Relaxed structures: Ta2Nb2As5P3

One point defect at a time was put into Ta2Nb2As5P3: As vacancy (next to 2 Nb, 3 P and 1 Ta); As-on-Ta antisite (next to 4 As, 1 Nb, 4 P and 2 Ta). The perfect cell has 36 atoms. Its lattice was held, and the atoms relaxed.

Ta2Nb2As5P3 (Cm), relaxed in optPBE-vdW (VASP):
{"group": "Cm", "cell": {"a": 9.321, "b": 3.396, "c": 13.58, "beta": 96.79}, "sites": [["As", "2a", 0.1355, 0.5, 0.7611], ["As", "2a", 0.1479, 0.5, 0.0538], ["As", "2a", 0.1497, 0, 0.5534], ["As", "2a", 0.3516, 0, 0.9456], ["As", "2a", 0.3629, 0, 0.2389], ["Nb", "2a", 0.0585, 0, 0.8987], ["Nb", "2a", 0.059, 0.5, 0.4009], ["P", "2a", 0.1157, 0, 0.2655], ["P", "2a", 0.356, 0.5, 0.4492], ["P", "2a", 0.3828, 0.5, 0.7335], ["Ta", "2a", 0.4401, 0, 0.5982], ["Ta", "2a", 0.4404, 0.5, 0.1012]]}

Ta2Nb2As5P3 (Cm), relaxed in r2SCAN+rVV10+SOC (our DFT code):
{"group": "Cm", "cell": {"a": 9.182, "b": 3.36, "c": 13.441, "beta": 96.71}, "sites": [["As", "2a", 0.1351, 0.5, 0.7609], ["As", "2a", 0.1478, 0.5, 0.0534], ["As", "2a", 0.1494, 0, 0.5529], ["As", "2a", 0.3516, 0, 0.9467], ["As", "2a", 0.3635, 0, 0.2385], ["Nb", "2a", 0.0586, 0, 0.8988], ["Nb", "2a", 0.0589, 0.5, 0.4008], ["P", "2a", 0.1173, 0, 0.2649], ["P", "2a", 0.3556, 0.5, 0.4499], ["P", "2a", 0.3815, 0.5, 0.7336], ["Ta", "2a", 0.4403, 0, 0.5985], ["Ta", "2a", 0.4404, 0.5, 0.1012]]}

Ta2Nb2As5P3 (Cm), relaxed in HSE06 (our DFT code):
{"group": "Cm", "cell": {"a": 9.162, "b": 3.343, "c": 13.415, "beta": 96.71}, "sites": [["As", "2a", 0.1354, 0.5, 0.7608], ["As", "2a", 0.1484, 0.5, 0.0535], ["As", "2a", 0.1497, 0, 0.5529], ["As", "2a", 0.3508, 0, 0.9461], ["As", "2a", 0.3633, 0, 0.2392], ["Nb", "2a", 0.059, 0.5, 0.4008], ["Nb", "2a", 0.059, 0, 0.8985], ["P", "2a", 0.117, 0, 0.2651], ["P", "2a", 0.3553, 0.5, 0.4491], ["P", "2a", 0.3819, 0.5, 0.7341], ["Ta", "2a", 0.44, 0.5, 0.1014], ["Ta", "2a", 0.4402, 0, 0.5984]]}

A neutral As vacancy (next to 2 Nb, 3 P and 1 Ta) in Ta2Nb2As5P3 (Cm), 36-atom cell, relaxed in r2SCAN (our DFT code):
35
Lattice="-4.5993 -5.0623 -0.0118 4.5993 -5.0623 0.0118 -1.5908 0 13.3806" pbc="T T T"
As 1.253 -8.436 0.718
As 1.262 -5.062 0.698
As 1.253 -1.689 0.718
Ta -0.719 -6.746 1.336
Ta -0.719 -3.378 1.336
Ta 3.871 -5.062 1.362
As -1.644 -8.437 3.181
As -1.646 -5.062 3.191
As -1.644 -1.688 3.181
P 0.646 -6.74 3.545
P -3.957 -5.062 3.539
P 0.646 -3.384 3.545
Nb -0.103 -8.428 5.359
Nb -0.106 -5.062 5.368
Nb -0.103 -1.697 5.359
P -2.047 -6.742 6.024
P 2.556 -5.062 6.04
P -2.047 -3.383 6.024
As -4.084 -5.062 7.344
As 0.489 -6.728 7.42
As 0.489 -3.397 7.42
Ta -1.495 -8.43 8.006
Ta -1.512 -5.062 8.028
Ta -1.495 -1.695 8.006
P -2.183 -6.715 9.815
P 2.532 -5.062 9.776
P -2.183 -3.409 9.815
As 0.034 -8.415 10.214
As 0.034 -1.709 10.214
Nb -0.925 -6.764 12.043
Nb -5.498 -5.062 12.032
Nb -0.925 -3.36 12.043
As -2.898 -8.442 12.647
As -2.898 -1.682 12.647
As -2.894 -5.062 12.67

A neutral As vacancy (next to 2 Nb, 3 P and 1 Ta) in Ta2Nb2As5P3 (Cm), 36-atom cell, relaxed in PBEsol (our DFT code):
35
Lattice="-4.5808 -4.9848 -0.0026 4.5808 -4.9848 0.0026 -1.611 0 13.2924" pbc="T T T"
As 1.258 -8.303 0.723
As 1.266 -4.985 0.709
As 1.258 -1.666 0.723
Ta -0.718 -6.641 1.32
Ta 3.854 -4.985 1.339
Ta -0.718 -3.328 1.32
As -1.643 -8.306 3.17
As -1.644 -4.985 3.181
As -1.643 -1.664 3.17
P 0.62 -6.636 3.518
P -3.962 -4.985 3.522
P 0.62 -3.333 3.518
Nb -0.112 -8.298 5.329
Nb -0.114 -4.985 5.339
Nb -0.112 -1.671 5.329
P -2.059 -6.632 5.974
P 2.526 -4.985 5.973
P -2.059 -3.338 5.974
As -4.066 -4.985 7.325
As 0.487 -6.63 7.381
As 0.487 -3.339 7.381
Ta -1.504 -8.299 7.948
Ta -1.504 -1.67 7.948
Ta -1.509 -4.985 7.989
P 2.512 -4.985 9.719
P -2.2 -6.618 9.762
P -2.2 -3.351 9.762
As 0.009 -8.277 10.141
As 0.009 -1.692 10.141
Nb -0.944 -6.647 11.957
Nb -5.503 -4.985 11.967
Nb -0.944 -3.322 11.957
As -2.918 -8.311 12.537
As -2.918 -1.658 12.537
As -2.92 -4.985 12.563

A neutral As vacancy (next to 2 Nb, 3 P and 1 Ta) in Ta2Nb2As5P3 (Cm), 36-atom cell, relaxed in optPBE-vdW (VASP):
35
Lattice="-4.6604 -5.0941 -0.0071 4.6604 -5.0941 0.0071 -1.6258 0 13.4821" pbc="T T T"
As 1.272 -8.489 0.731
As 1.281 -5.094 0.717
As 1.272 -1.699 0.731
Ta -0.73 -6.788 1.344
Ta -0.73 -3.4 1.344
Ta 3.921 -5.094 1.366
As -1.674 -8.489 3.212
As -1.677 -5.094 3.222
As -1.674 -1.699 3.212
P 0.639 -6.783 3.578
P -4.024 -5.094 3.577
P 0.639 -3.405 3.578
Nb -0.107 -8.481 5.404
Nb -0.11 -5.094 5.411
Nb -0.107 -1.707 5.404
P -2.076 -6.786 6.058
P 2.588 -5.094 6.067
P -2.076 -3.402 6.058
As -4.145 -5.094 7.426
As 0.491 -6.772 7.489
As 0.491 -3.416 7.489
Ta -1.525 -8.487 8.068
Ta -1.536 -5.094 8.089
Ta -1.525 -1.701 8.068
P 2.502 -5.094 9.849
P -2.205 -6.756 9.891
P -2.205 -3.432 9.891
As 0.032 -8.471 10.291
As 0.032 -1.717 10.291
Nb -0.945 -6.8 12.13
Nb -5.583 -5.094 12.121
Nb -0.945 -3.388 12.13
As -2.948 -8.497 12.716
As -2.949 -5.094 12.749
As -2.948 -1.691 12.716

A neutral As vacancy (next to 2 Nb, 3 P and 1 Ta) in Ta2Nb2As5P3 (Cm), 36-atom cell, relaxed in r2SCAN+rVV10+SOC (our DFT code):
35
Lattice="-4.5912 -5.04 -0.0089 4.5912 -5.04 0.0089 -1.5963 0 13.3457" pbc="T T T"
As 1.268 -8.4 0.703
As 1.282 -5.04 0.69
As 1.268 -1.68 0.703
Ta -0.703 -6.716 1.324
Ta 3.881 -5.04 1.346
Ta -0.703 -3.364 1.324
As -1.629 -8.397 3.173
As -1.632 -5.04 3.179
As -1.629 -1.683 3.173
P 0.654 -6.712 3.536
P -3.937 -5.04 3.533
P 0.654 -3.368 3.536
Nb -0.098 -8.394 5.356
Nb -0.106 -5.04 5.357
Nb -0.098 -1.686 5.356
P -2.042 -6.714 6.026
P 2.545 -5.04 6.025
P -2.042 -3.366 6.026
As 0.487 -6.709 7.413
As -4.079 -5.04 7.36
As 0.487 -3.371 7.413
Ta -1.509 -8.411 8.007
Ta -1.497 -5.04 8.03
Ta -1.509 -1.669 8.007
P -2.217 -6.712 9.795
P 2.216 -5.04 9.753
P -2.217 -3.368 9.795
As 0.037 -8.391 10.177
As 0.037 -1.688 10.177
Nb -0.895 -6.73 11.993
Nb -5.495 -5.04 11.966
Nb -0.895 -3.35 11.993
As -2.877 -8.396 12.602
As -2.885 -5.04 12.619
As -2.877 -1.684 12.602

A neutral As vacancy (next to 2 Nb, 3 P and 1 Ta) in Ta2Nb2As5P3 (Cm), 36-atom cell, relaxed in HSE06 (our DFT code):
35
Lattice="-4.5809 -5.0149 -0.0089 4.5809 -5.0149 0.0089 -1.5928 0 13.3204" pbc="T T T"
As 1.261 -8.355 0.716
As 1.27 -5.015 0.691
As 1.261 -1.675 0.716
Ta -0.717 -6.686 1.328
Ta 3.857 -5.015 1.348
Ta -0.717 -3.344 1.328
As -1.639 -8.358 3.183
As -1.642 -5.015 3.19
As -1.639 -1.672 3.183
P 0.635 -6.679 3.528
P -3.948 -5.015 3.526
P 0.635 -3.351 3.528
Nb -0.105 -8.347 5.343
Nb -0.105 -1.682 5.343
Nb -0.112 -5.015 5.35
P -2.044 -6.68 5.984
P 2.533 -5.015 5.991
P -2.044 -3.35 5.984
As -4.071 -5.015 7.33
As 0.487 -6.666 7.404
As 0.487 -3.364 7.404
Ta -1.501 -8.351 7.972
Ta -1.507 -5.015 8.001
Ta -1.501 -1.679 7.972
P 2.49 -5.015 9.746
P -2.194 -6.663 9.784
P -2.194 -3.367 9.784
As 0.031 -8.33 10.16
As 0.031 -1.7 10.16
Nb -0.92 -6.704 11.978
Nb -5.478 -5.015 11.975
Nb -0.92 -3.326 11.978
As -2.893 -8.359 12.568
As -2.887 -5.015 12.583
As -2.893 -1.671 12.568

A neutral As-on-Ta antisite (next to 4 As, 1 Nb, 4 P and 2 Ta) in Ta2Nb2As5P3 (Cm), 36-atom cell, relaxed in r2SCAN (our DFT code):
36
Lattice="-4.5993 -5.0623 -0.0118 4.5993 -5.0623 0.0118 -1.5908 0 13.3806" pbc="T T T"
As 1.271 -8.43 0.723
As 1.273 -5.062 0.723
As 1.271 -1.695 0.723
Ta 3.888 -5.062 1.344
Ta -0.714 -6.739 1.365
Ta -0.714 -3.386 1.365
As -1.65 -8.448 3.162
As -1.636 -5.062 3.2
As -1.65 -1.677 3.162
P -3.943 -5.062 3.486
P 0.645 -6.692 3.553
P 0.645 -3.433 3.553
Nb -0.069 -8.451 5.283
Nb -0.069 -1.673 5.283
Nb -0.157 -5.062 5.452
P -2.04 -6.893 5.866
P -2.04 -3.231 5.866
P 2.592 -5.062 6.024
As 0.569 -6.838 7.334
As -4.12 -5.062 7.292
As 0.569 -3.286 7.334
Ta -1.461 -8.467 7.983
Ta -1.461 -1.658 7.983
As -1.811 -5.062 8.422
P 2.4 -5.062 9.829
P -2.288 -6.89 9.864
P -2.288 -3.235 9.864
As 0.027 -8.447 10.199
As 0.027 -1.678 10.199
As 0.144 -5.062 10.292
Nb -0.887 -6.746 12.027
Nb -5.469 -5.062 12.026
Nb -0.887 -3.378 12.027
As -2.866 -8.433 12.68
As -2.867 -5.062 12.682
As -2.866 -1.691 12.68

A neutral As-on-Ta antisite (next to 4 As, 1 Nb, 4 P and 2 Ta) in Ta2Nb2As5P3 (Cm), 36-atom cell, relaxed in PBEsol (our DFT code):
36
Lattice="-4.5808 -4.9848 -0.0026 4.5808 -4.9848 0.0026 -1.611 0 13.2924" pbc="T T T"
As 1.278 -8.299 0.734
As 1.281 -4.985 0.727
As 1.278 -1.67 0.734
Ta 3.871 -4.985 1.324
Ta -0.71 -6.636 1.353
Ta -0.71 -3.333 1.353
As -1.658 -8.317 3.155
As -1.644 -4.985 3.195
As -1.658 -1.653 3.155
P 0.611 -6.585 3.536
P -3.958 -4.985 3.48
P 0.611 -3.385 3.536
Nb -0.097 -8.316 5.26
Nb -0.097 -1.653 5.26
Nb -0.183 -4.985 5.428
P -2.072 -6.78 5.82
P -2.072 -3.189 5.82
P 2.529 -4.985 5.956
As 0.548 -6.733 7.33
As -4.101 -4.985 7.256
As 0.548 -3.237 7.33
Ta -1.478 -8.345 7.935
Ta -1.478 -1.624 7.935
As -1.746 -4.985 8.236
P -2.262 -6.795 9.805
P 2.402 -4.985 9.789
P -2.262 -3.174 9.805
As 0.019 -8.324 10.123
As 0.019 -1.645 10.123
As 0.117 -4.985 10.192
Nb -0.905 -6.641 11.945
Nb -0.905 -3.328 11.945
Nb -5.465 -4.985 11.97
As -2.885 -8.305 12.572
As -2.884 -4.985 12.575
As -2.885 -1.665 12.572

A neutral As-on-Ta antisite (next to 4 As, 1 Nb, 4 P and 2 Ta) in Ta2Nb2As5P3 (Cm), 36-atom cell, relaxed in optPBE-vdW (VASP):
36
Lattice="-4.6604 -5.0941 -0.0071 4.6604 -5.0941 0.0071 -1.6258 0 13.4821" pbc="T T T"
As 1.29 -8.484 0.738
As 1.293 -5.094 0.742
As 1.29 -1.704 0.738
Ta -0.724 -6.783 1.371
Ta 3.94 -5.094 1.351
Ta -0.724 -3.406 1.371
As -1.674 -8.496 3.198
As -1.669 -5.094 3.223
As -1.674 -1.692 3.198
P -4.009 -5.094 3.526
P 0.644 -6.744 3.577
P 0.644 -3.444 3.577
Nb -0.067 -8.499 5.331
Nb -0.067 -1.689 5.331
Nb -0.149 -5.094 5.461
P -2.057 -6.907 5.903
P -2.057 -3.281 5.903
P 2.621 -5.094 6.038
As 0.551 -6.853 7.418
As -4.19 -5.094 7.365
As 0.551 -3.335 7.418
Ta -1.5 -8.522 8.037
Ta -1.5 -1.666 8.037
As -1.839 -5.094 8.459
P -2.32 -6.942 9.949
P 2.438 -5.094 9.905
P -2.32 -3.246 9.949
As 0.018 -8.496 10.276
As 0.018 -1.692 10.276
As 0.133 -5.094 10.369
Nb -0.915 -6.789 12.122
Nb -5.556 -5.094 12.125
Nb -0.915 -3.399 12.122
As -2.923 -8.489 12.759
As -2.921 -5.094 12.757
As -2.923 -1.699 12.759

A neutral As-on-Ta antisite (next to 4 As, 1 Nb, 4 P and 2 Ta) in Ta2Nb2As5P3 (Cm), 36-atom cell, relaxed in r2SCAN+rVV10+SOC (our DFT code):
36
Lattice="-4.5912 -5.04 -0.0089 4.5912 -5.04 0.0089 -1.5963 0 13.3457" pbc="T T T"
As 1.27 -8.392 0.723
As 1.274 -5.04 0.726
As 1.27 -1.687 0.723
Ta 3.882 -5.04 1.337
Ta -0.712 -6.71 1.358
Ta -0.712 -3.37 1.358
As -1.641 -8.408 3.159
As -1.634 -5.04 3.187
As -1.641 -1.672 3.159
P 0.652 -6.667 3.535
P -3.932 -5.04 3.479
P 0.652 -3.412 3.535
Nb -0.06 -8.411 5.275
Nb -0.06 -1.668 5.275
Nb -0.142 -5.04 5.412
P -2.026 -6.839 5.849
P -2.026 -3.241 5.849
P 2.587 -5.04 5.992
As 0.553 -6.789 7.328
As -4.118 -5.04 7.285
As 0.553 -3.291 7.328
Ta -1.468 -8.431 7.958
Ta -1.468 -1.649 7.958
As -1.833 -5.04 8.415
P -2.302 -6.863 9.845
P 2.39 -5.04 9.802
P -2.302 -3.217 9.845
As 0.011 -8.406 10.17
As 0.011 -1.674 10.17
As 0.135 -5.04 10.264
Nb -0.898 -6.716 11.998
Nb -5.472 -5.04 12
Nb -0.898 -3.364 11.998
As -2.877 -8.397 12.643
As -2.876 -5.04 12.643
As -2.877 -1.683 12.643

A neutral As-on-Ta antisite (next to 4 As, 1 Nb, 4 P and 2 Ta) in Ta2Nb2As5P3 (Cm), 36-atom cell, relaxed in HSE06 (our DFT code):
36
Lattice="-4.5809 -5.0149 -0.0089 4.5809 -5.0149 0.0089 -1.5928 0 13.3204" pbc="T T T"
As 1.275 -8.348 0.724
As 1.279 -5.015 0.72
As 1.275 -1.682 0.724
Ta 3.87 -5.015 1.335
Ta -0.713 -6.677 1.357
Ta -0.713 -3.353 1.357
As -1.645 -8.369 3.161
As -1.634 -5.015 3.196
As -1.645 -1.66 3.161
P 0.641 -6.635 3.539
P -3.933 -5.015 3.481
P 0.641 -3.395 3.539
Nb -0.071 -8.372 5.271
Nb -0.071 -1.658 5.271
Nb -0.149 -5.015 5.414
P -2.046 -6.808 5.843
P -2.046 -3.221 5.843
P 2.56 -5.015 5.97
As 0.543 -6.749 7.328
As -4.094 -5.015 7.272
As 0.543 -3.28 7.328
Ta -1.467 -8.391 7.944
Ta -1.467 -1.639 7.944
As -1.814 -5.015 8.357
P -2.281 -6.822 9.821
P 2.402 -5.015 9.805
P -2.281 -3.207 9.821
As 0.024 -8.369 10.146
As 0.024 -1.661 10.146
As 0.143 -5.015 10.216
Nb -0.884 -6.68 11.967
Nb -5.445 -5.015 11.977
Nb -0.884 -3.35 11.967
As -2.869 -8.354 12.607
As -2.867 -5.015 12.61
As -2.869 -1.676 12.607
